Relaxed structures: Ga2NAs

Biaxial strain was applied to Ga2NAs in the (0001) plane. Positive strain is tensile. Indices refer to the conventional cell of the ordered crystal (P3m1). The atoms and the rest of the lattice relaxed, so that the only stress is the imposed one.

Ga2NAs (P3m1), -2.4% biaxial strain in the (0001) plane, relaxed in r2SCAN (VASP):
{"group": "P3m1", "cell": {"a": 3.514, "c": 12.046}, "sites": [["As", "1a", 0, 0, 0.7032], ["As", "1b", "1/3", "2/3", 0.4128], ["Ga", "1a", 0, 0, 0.0028], ["Ga", "1a", 0, 0, 0.5041], ["Ga", "1b", "1/3", "2/3", 0.2083], ["Ga", "1b", "1/3", "2/3", 0.7959], ["N", "1a", 0, 0, 0.1649], ["N", "1b", "1/3", "2/3", 0.958]]}

Ga2NAs (P3m1), -2.4% biaxial strain in the (0001) plane, relaxed in PBEsol (VASP):
{"group": "P3m1", "cell": {"a": 3.502, "c": 12.08}, "sites": [["As", "1a", 0, 0, 0.7031], ["As", "1b", "1/3", "2/3", 0.4113], ["Ga", "1a", 0, 0, 0.0024], ["Ga", "1a", 0, 0, 0.505], ["Ga", "1b", "1/3", "2/3", 0.2066], ["Ga", "1b", "1/3", "2/3", 0.7982], ["N", "1a", 0, 0, 0.1646], ["N", "1b", "1/3", "2/3", 0.9588]]}

Ga2NAs (P3m1), -1.2% biaxial strain in the (0001) plane, relaxed in r2SCAN (VASP):
{"group": "P3m1", "cell": {"a": 3.558, "c": 11.976}, "sites": [["As", "1a", 0, 0, 0.704], ["As", "1b", "1/3", "2/3", 0.4137], ["Ga", "1a", 0, 0, 0.0024], ["Ga", "1a", 0, 0, 0.5032], ["Ga", "1b", "1/3", "2/3", 0.2079], ["Ga", "1b", "1/3", "2/3", 0.7953], ["N", "1a", 0, 0, 0.1651], ["N", "1b", "1/3", "2/3", 0.9585]]}

Ga2NAs (P3m1), -1.2% biaxial strain in the (0001) plane, relaxed in PBEsol (VASP):
{"group": "P3m1", "cell": {"a": 3.545, "c": 11.994}, "sites": [["As", "1a", 0, 0, 0.7039], ["As", "1b", "1/3", "2/3", 0.4126], ["Ga", "1a", 0, 0, 0.0024], ["Ga", "1a", 0, 0, 0.5037], ["Ga", "1b", "1/3", "2/3", 0.2067], ["Ga", "1b", "1/3", "2/3", 0.7968], ["N", "1a", 0, 0, 0.1649], ["N", "1b", "1/3", "2/3", 0.959]]}

Ga2NAs (P3m1), +1.2% biaxial strain in the (0001) plane, relaxed in r2SCAN (VASP):
{"group": "P3m1", "cell": {"a": 3.644, "c": 11.828}, "sites": [["As", "1a", 0, 0, 0.7055], ["As", "1b", "1/3", "2/3", 0.4153], ["Ga", "1a", 0, 0, 0.002], ["Ga", "1a", 0, 0, 0.501], ["Ga", "1b", "1/3", "2/3", 0.2066], ["Ga", "1b", "1/3", "2/3", 0.7942], ["N", "1a", 0, 0, 0.1658], ["N", "1b", "1/3", "2/3", 0.9596]]}

Ga2NAs (P3m1), +1.2% biaxial strain in the (0001) plane, relaxed in PBEsol (VASP):
{"group": "P3m1", "cell": {"a": 3.631, "c": 11.849}, "sites": [["As", "1a", 0, 0, 0.7054], ["As", "1b", "1/3", "2/3", 0.4143], ["Ga", "1a", 0, 0, 0.0019], ["Ga", "1a", 0, 0, 0.5017], ["Ga", "1b", "1/3", "2/3", 0.2053], ["Ga", "1b", "1/3", "2/3", 0.7957], ["N", "1a", 0, 0, 0.1656], ["N", "1b", "1/3", "2/3", 0.9601]]}

Ga2NAs (P3m1), +2.4% biaxial strain in the (0001) plane, relaxed in r2SCAN (VASP):
{"group": "P3m1", "cell": {"a": 3.687, "c": 11.744}, "sites": [["As", "1a", 0, 0, 0.7064], ["As", "1b", "1/3", "2/3", 0.4162], ["Ga", "1a", 0, 0, 0.0018], ["Ga", "1a", 0, 0, 0.4998], ["Ga", "1b", "1/3", "2/3", 0.2063], ["Ga", "1b", "1/3", "2/3", 0.7932], ["N", "1a", 0, 0, 0.1662], ["N", "1b", "1/3", "2/3", 0.9602]]}

Ga2NAs (P3m1), +2.4% biaxial strain in the (0001) plane, relaxed in PBEsol (VASP):
{"group": "P3m1", "cell": {"a": 3.674, "c": 11.76}, "sites": [["As", "1a", 0, 0, 0.7063], ["As", "1b", "1/3", "2/3", 0.4151], ["Ga", "1a", 0, 0, 0.0016], ["Ga", "1a", 0, 0, 0.5005], ["Ga", "1b", "1/3", "2/3", 0.2046], ["Ga", "1b", "1/3", "2/3", 0.7951], ["N", "1a", 0, 0, 0.1659], ["N", "1b", "1/3", "2/3", 0.9609]]}

Ga2NAs (P3m1), +2.4% biaxial strain in the (0001) plane, other dimensions held, relaxed in r2SCAN (VASP):
{"group": "P3m1", "cell": {"a": 3.687, "c": 11.901}, "sites": [["As", "1a", 0, 0, 0.7061], ["As", "1b", "1/3", "2/3", 0.4162], ["Ga", "1a", 0, 0, 0.0022], ["Ga", "1a", 0, 0, 0.5004], ["Ga", "1b", "1/3", "2/3", 0.2068], ["Ga", "1b", "1/3", "2/3", 0.7939], ["N", "1a", 0, 0, 0.1654], ["N", "1b", "1/3", "2/3", 0.9591]]}

Ga2NAs (P3m1), +2.4% biaxial strain in the (0001) plane, other dimensions held, relaxed in PBEsol (VASP):
{"group": "P3m1", "cell": {"a": 3.674, "c": 11.922}, "sites": [["As", "1a", 0, 0, 0.706], ["As", "1b", "1/3", "2/3", 0.4152], ["Ga", "1a", 0, 0, 0.0021], ["Ga", "1a", 0, 0, 0.5013], ["Ga", "1b", "1/3", "2/3", 0.2053], ["Ga", "1b", "1/3", "2/3", 0.7954], ["N", "1a", 0, 0, 0.1652], ["N", "1b", "1/3", "2/3", 0.9596]]}
